Computed properties of C7H7NO3Te (P-1)

This crystal was modelled from C7H7NO3S (P-1) by replacing S by Te.

How was it computed?
The geometry is from HSE06+D3 (VASP, 520 eV cutoff) under symmetry constraints. Values from r2SCAN+D3(BJ) (our DFT code) follow a separate relaxation.

Computing times, on virtual CPUs of a shared AMD EPYC server
Method | k-points | One run
HSE06+D3 (VASP) | 2×2×2 | not given
r2SCAN+D3(BJ) (our DFT code) | 3×3×3 | 70 s on 1 CPU
r2SCAN+rVV10 (our DFT code) | 3×3×3 | 36 s on 1 CPU
B3PW91 (VASP) | 2×2×2 | not given
One run is the wall time to compute the 38-atom cell from scratch, at fixed geometry with those k-points, plus any analysis of its bands, orbitals and charges, which differs between methods. Semilocal runs correct the energies, forces and stresses of HSE06+D3 (VASP) for a coarse k-mesh, and a single run's time leaves them out.

An atom moved by 0.8 Å as the cell relaxed, so its bonds may not be those that it was built with. The cell's proportions changed by 24% as it relaxed. Spin-orbit coupling is left out of the properties listed below, though the crystal holds Te. The formation energy's elemental references include diamond-cubic C. HSE06+D3 (VASP): In tests on layered crystals, this functional mostly had a layer's own lattice within 1%, but put the layers 2 to 3% too far apart. The HSE06+D3 k-mesh is coarse, which can put its gap about 0.1 eV off.

Where are the atoms?
The crystal is triclinic, P-1 (No. 2), with a = 6.437 Å, b = 7.680 Å, c = 8.459 Å, α = 90.8°, β = 91.9°, γ = 97.8°. Its sites are H 2i (0.788, 0.177, 0.337), 2i (0.608, 0.094, 0.584), 2i (0.173, 0.277, 0.854), 2i (0.351, 0.368, 0.608), 2i (0.431, 0.620, 0.096), 2i (0.819, 0.435, 0.000), 2i (0.598, 0.347, 0.113); C 2i (0.079, 0.277, 0.461), 2i (0.129, 0.799, 0.550), 2i (0.229, 0.846, 0.412), 2i (0.122, 0.820, 0.266), 2i (0.087, 0.257, 0.741), 2i (0.189, 0.308, 0.605), 2i (0.327, 0.653, 0.000); N 2i (0.190, 0.323, 0.318); O 2i (0.100, 0.282, 0.189), 2i (0.369, 0.400, 0.331), 2i (0.511, 0.008, 0.156); Te 2i (0.265, 0.911, 0.048).

What does the calculation predict?
Property | HSE06+D3 | r2SCAN+D3(BJ)
Band gap (eV) | 2.63 | 1.71
Formation energy (eV/atom) | n/a | −0.119
Volume per atom (Å³) | 10.90 | 10.62
Harmonic-mean electron mass (m_e) | n/a | 2.966

In HSE06+D3 the gap is indirect. The machine-learned potential SevenNet-0+D3(BJ) has no result, as it relaxes the crystal to another structure.

What is known of its stability?
At 0 K, rVV10 in our DFT code finds no imaginary vibration at the zone centre.